Computed properties of Cs3RbAu4 (Im-3m)

Cs3RbAu4 was modelled from CsAu (Pm-3m) by replacing 25% of the Cs by Rb in an ordered pattern.

VASP relaxed the cell in r2SCAN, with PBE PAW potentials (Rb_sv, Cs_sv, Au), a 450 eV cutoff, Gaussian smearing of 0.02 eV. A copy was also relaxed with LDA (VASP) and the machine-learned potential PET-MAD-S 1.6.

Computing times, on virtual CPUs of a shared server
Method | k-points | One run
r2SCAN (VASP) | 4×4×4 | not given
r2SCAN (GPAW) | 4×4×4 | 2.2 min on 4 CPUs
LDA (VASP) | 4×4×4 | not given
PET-MAD-S 1.6 | n/a | under 1 s on 1 CPU
One run is the wall time to compute the 8-atom cell from scratch, at fixed geometry with those k-points, plus any analysis of its bands, orbitals and charges, which differs between methods.

The crystal is cubic (Im-3m). Its primitive cell in POSCAR format:
Cs3RbAu4
1.0
2.4483 3.4625 5.9972
2.4483 -6.9249 0
7.345 0 0
Rb Cs Au
1 3 4
Direct
0 0 0
0 0.5 0.5
0.5 0 0.5
0.5 0.5 0
0 0 0.5
0 0.5 0
0.5 0 0
0.5 0.5 0.5

Property | r2SCAN | LDA | PET-MAD-S 1.6
Band gap (eV) | 0.84 | 0.07 | n/a
Formation energy (eV/atom) | −0.351 | −0.166 | −0.324
Volume per atom (Å³) | 38.13 | 32.64 | 37.48
Bulk modulus (GPa) | n/a | 21 | 12
Harmonic-mean electron mass (m_e) | 0.270 | n/a | n/a
Harmonic-mean hole mass (m_e) | 0.20 | n/a | n/a
Shear modulus (GPa) | n/a | 9 | 8
Debye temperature from elasticity (K) | n/a | 111 | 104

In r2SCAN the gap is direct in this ordered cell; the valence edge is mainly Au s; the conduction edge is mainly Au p and Rb s.

At 0 K, LDA finds a vibration that is very soft or unstable. Its r2SCAN energy of mixing from CsAu and RbAu in the Pm-3m structure is +6 meV/atom.